Relaxed structures: Mo4RhPt2Ni

In Mo4RhPt2Ni, every Rh atom was replaced by Co, Cu, Ru or Ir. Each began in the structure of Mo4RhPt2Ni, and the atoms and the lattice relaxed within its symmetry.

Mo4RhPt2Ni (Amm2), relaxed in PBEsol (VASP):
{"group": "Amm2", "cell": {"a": 4.416, "b": 5.459, "c": 9.494}, "sites": [["Mo", "2a", 0, 0, 0.3274], ["Mo", "2b", 0.5, 0, 0.6678], ["Mo", "4d", 0, 0.2483, 0.5825], ["Ni", "2b", 0.5, 0, 0.1672], ["Pt", "4e", 0.5, 0.2487, 0.9181], ["Rh", "2a", 0, 0, 0.8366]]}

Mo4CoPt2Ni (Amm2), relaxed in PBEsol (VASP):
{"group": "Amm2", "cell": {"a": 4.373, "b": 5.395, "c": 9.397}, "sites": [["Co", "2a", 0, 0, 0.8369], ["Mo", "2a", 0, 0, 0.3271], ["Mo", "2b", 0.5, 0, 0.6711], ["Mo", "4d", 0, 0.2482, 0.5826], ["Ni", "2b", 0.5, 0, 0.1669], ["Pt", "4e", 0.5, 0.2446, 0.9165]]}

Mo4CuPt2Ni (Amm2), relaxed in PBEsol (VASP):
{"group": "Amm2", "cell": {"a": 4.398, "b": 5.435, "c": 9.421}, "sites": [["Cu", "2a", 0, 0, 0.8371], ["Mo", "2a", 0, 0, 0.3246], ["Mo", "2b", 0.5, 0, 0.6702], ["Mo", "4d", 0, 0.2465, 0.5857], ["Ni", "2b", 0.5, 0, 0.1675], ["Pt", "4e", 0.5, 0.2451, 0.9148]]}

Mo4RuPt2Ni (Amm2), relaxed in PBEsol (VASP):
{"group": "Amm2", "cell": {"a": 4.427, "b": 5.431, "c": 9.52}, "sites": [["Mo", "2a", 0, 0, 0.3281], ["Mo", "2b", 0.5, 0, 0.6674], ["Mo", "4d", 0, 0.2494, 0.5829], ["Ni", "2b", 0.5, 0, 0.1672], ["Pt", "4e", 0.5, 0.2496, 0.9178], ["Ru", "2a", 0, 0, 0.8361]]}

Mo4IrPt2Ni (Amm2), relaxed in PBEsol (VASP):
{"group": "Amm2", "cell": {"a": 4.422, "b": 5.464, "c": 9.534}, "sites": [["Ir", "2a", 0, 0, 0.8349], ["Mo", "2a", 0, 0, 0.3277], ["Mo", "2b", 0.5, 0, 0.668], ["Mo", "4d", 0, 0.2498, 0.0822], ["Ni", "2b", 0.5, 0, 0.1672], ["Pt", "4e", 0.5, 0.2494, 0.9191]]}
